Relaxed structures: Mo4Se3Te5

The amount of P in Mo4Se3Te5 was varied, by putting it in place of one Te atom (site 2 of 5) in cells of 24 and 12 atoms. In each cell the atoms and the lattice relaxed.

Mo4Se3Te5 (Pm), relaxed in r2SCAN+D3(BJ) (VASP):
{"group": "Pm", "cell": {"a": 6.162, "b": 3.418, "c": 13.585, "beta": 92.56}, "sites": [["Mo", "1a", 0.2005, 0, 0.9889], ["Mo", "1a", 0.6737, 0, 0.5091], ["Mo", "1b", 0.3003, 0.5, 0.5211], ["Mo", "1b", 0.8306, 0.5, 0.9748], ["Se", "1a", 0.9208, 0, 0.8467], ["Se", "1b", 0.4282, 0.5, 0.891], ["Se", "1b", 0.9193, 0.5, 0.6069], ["Te", "1a", 0.0486, 0, 0.4004], ["Te", "1a", 0.4206, 0, 0.6668], ["Te", "1a", 0.598, 0, 0.0962], ["Te", "1b", 0.107, 0.5, 0.1338], ["Te", "1b", 0.5523, 0.5, 0.364]]}

Mo4Se3Te5 (Pm), relaxed in rev-vdW-DF2 (VASP):
{"group": "Pm", "cell": {"a": 6.18, "b": 3.418, "c": 13.533, "beta": 92.36}, "sites": [["Mo", "1a", 0.1994, 0, 0.989], ["Mo", "1a", 0.6738, 0, 0.5091], ["Mo", "1b", 0.301, 0.5, 0.5214], ["Mo", "1b", 0.8301, 0.5, 0.9744], ["Se", "1a", 0.9225, 0, 0.8444], ["Se", "1b", 0.4292, 0.5, 0.8904], ["Se", "1b", 0.9199, 0.5, 0.6079], ["Te", "1a", 0.0499, 0, 0.3998], ["Te", "1a", 0.421, 0, 0.669], ["Te", "1a", 0.5964, 0, 0.0968], ["Te", "1b", 0.104, 0.5, 0.1358], ["Te", "1b", 0.5529, 0.5, 0.362]]}

Mo4Se3Te5 (Pm), relaxed in LDA (Quantum ESPRESSO):
{"group": "Pm", "cell": {"a": 6.115, "b": 3.36, "c": 13.19, "beta": 92.47}, "sites": [["Mo", "1a", 0.1999, 0, 0.9878], ["Mo", "1a", 0.6744, 0, 0.5102], ["Mo", "1b", 0.2997, 0.5, 0.5222], ["Mo", "1b", 0.8295, 0.5, 0.9732], ["Se", "1a", 0.9235, 0, 0.8417], ["Se", "1b", 0.4301, 0.5, 0.8894], ["Se", "1b", 0.9212, 0.5, 0.6087], ["Te", "1a", 0.0482, 0, 0.399], ["Te", "1a", 0.4218, 0, 0.6728], ["Te", "1a", 0.596, 0, 0.0972], ["Te", "1b", 0.104, 0.5, 0.1379], ["Te", "1b", 0.5517, 0.5, 0.3598]]}

P substituting for Te (site 2 of 5) in Mo4Se3Te5 (Pm), 10% P, relaxed in r2SCAN+D3(BJ) (VASP):
24
Lattice="0 -6.7752 0 6.1593 -3.3876 -0.0076 -0.5467 3.3876 13.4" pbc="T T T"
Te 3.719 -6.752 1.361
Te 3.719 -3.41 1.361
P 0.672 -5.081 1.542
Te 0.677 -1.694 1.839
Te 3.093 -5.081 4.82
Te 3.113 -1.694 4.831
Te -0.008 -3.391 5.323
Te -0.008 0.003 5.323
Mo 3.775 -6.769 6.799
Mo 3.775 -3.393 6.799
Mo 1.47 -5.081 6.972
Mo 1.472 -1.694 6.973
Se 5.239 -5.081 8.123
Se 5.234 -1.694 8.122
Te 2.136 -3.39 8.958
Te 2.136 0.003 8.958
Se 5.301 -6.772 11.34
Se 5.301 -3.391 11.34
Se 2.265 -1.694 11.949
Se 2.251 -5.081 12.015
Mo 4.686 -5.081 13.086
Mo 4.691 -1.694 13.081
Mo 0.774 -3.325 13.297
Mo 0.774 -0.062 13.297

P substituting for Te (site 2 of 5) in Mo4Se3Te5 (Pm), 10% P, relaxed in rev-vdW-DF2 (VASP):
24
Lattice="0 -6.7755 0 6.1742 -3.3878 0.0057 -0.5194 3.3878 13.3332" pbc="T T T"
Te 3.719 -6.757 1.379
Te 3.719 -3.407 1.379
P 0.654 -5.082 1.586
Te 0.656 -1.694 1.875
Te 3.117 -5.082 4.76
Te 3.141 -1.694 4.771
Te 0.015 -3.392 5.272
Te 0.015 0.004 5.272
Mo 3.801 -6.77 6.759
Mo 3.801 -3.393 6.759
Mo 1.495 -5.082 6.933
Mo 1.497 -1.694 6.933
Se 5.275 -5.082 8.097
Se 5.27 -1.694 8.098
Te 2.165 -3.39 8.939
Te 2.165 0.003 8.939
Se 5.349 -6.772 11.276
Se 5.349 -3.391 11.276
Se 2.3 -1.694 11.897
Se 2.283 -5.082 11.959
Mo 4.718 -5.082 13.04
Mo 4.724 -1.694 13.033
Mo 0.794 -3.325 13.252
Mo 0.794 -0.063 13.252

P substituting for Te (site 2 of 5) in Mo4Se3Te5 (Pm), 10% P, relaxed in LDA (CP2K):
24
Lattice="0 -6.7298 0 6.1084 -3.3649 0.0084 -0.5079 3.3649 13.143" pbc="T T T"
Te 3.685 -6.71 1.346
Te 3.685 -3.385 1.346
P 0.652 -5.047 1.549
Te 0.657 -1.682 1.849
Te 3.082 -5.047 4.692
Te 3.107 -1.682 4.704
Te 0.012 -3.368 5.214
Te 0.012 0.003 5.214
Mo 3.755 -6.724 6.681
Mo 3.755 -3.371 6.681
Mo 1.475 -5.047 6.854
Mo 1.478 -1.682 6.855
Se 5.214 -5.047 7.991
Se 5.209 -1.682 7.992
Te 2.132 -3.368 8.846
Te 2.132 0.003 8.846
Se 5.309 -6.726 11.093
Se 5.309 -3.369 11.093
Se 2.294 -1.682 11.717
Se 2.272 -5.047 11.78
Mo 4.68 -5.047 12.834
Mo 4.69 -1.682 12.826
Mo 0.797 -3.299 13.049
Mo 0.797 -0.066 13.049

P substituting for Te (site 2 of 5) in Mo4Se3Te5 (Pm), 20% P, relaxed in r2SCAN+D3(BJ) (VASP):
12
Lattice="0 -3.3952 0 -6.1788 0 0.0868 0.7354 0 -12.7761" pbc="T T T"
Mo -4.033 0 -12.616
Te -1.598 0 -11.281
P -4.662 -1.698 -11.051
Te -2.546 -1.698 -8.316
Te -5.657 0 -7.807
Mo -1.836 0 -6.372
Mo -4.161 -1.698 -6.179
Se -0.358 -1.698 -5.077
Te -3.467 0 -4.205
Se -0.23 0 -1.886
Se -3.281 -1.698 -1.204
Mo -0.832 -1.698 -0.142

P substituting for Te (site 2 of 5) in Mo4Se3Te5 (Pm), 20% P, relaxed in rev-vdW-DF2 (VASP):
12
Lattice="0 -3.3909 0 -6.192 0 0.076 0.7147 0 -12.7703" pbc="T T T"
Mo -4.068 0 -12.616
Te -1.628 0 -11.272
P -4.705 -1.695 -11.023
Te -2.565 -1.695 -8.34
Te -5.679 0 -7.829
Mo -1.852 0 -6.375
Mo -4.181 -1.695 -6.181
Se -0.366 -1.695 -5.066
Te -3.482 0 -4.187
Se -0.221 0 -1.911
Se -3.283 -1.695 -1.217
Mo -0.835 -1.695 -0.149

P substituting for Te (site 2 of 5) in Mo4Se3Te5 (Pm), 20% P, relaxed in LDA (Quantum ESPRESSO):
12
Lattice="0 -3.3378 0 -6.1212 0 0.0684 0.6953 0 -12.435" pbc="T T T"
Mo -4.027 0 -12.295
Te -1.622 0 -10.967
P -4.665 -1.669 -10.713
Te -2.549 -1.669 -8.156
Te -5.627 0 -7.65
Mo -1.837 0 -6.2
Mo -4.153 -1.669 -6.014
Se -0.368 -1.669 -4.925
Te -3.455 0 -4.032
Se -0.203 0 -1.892
Se -3.232 -1.669 -1.198
Mo -0.819 -1.669 -0.158
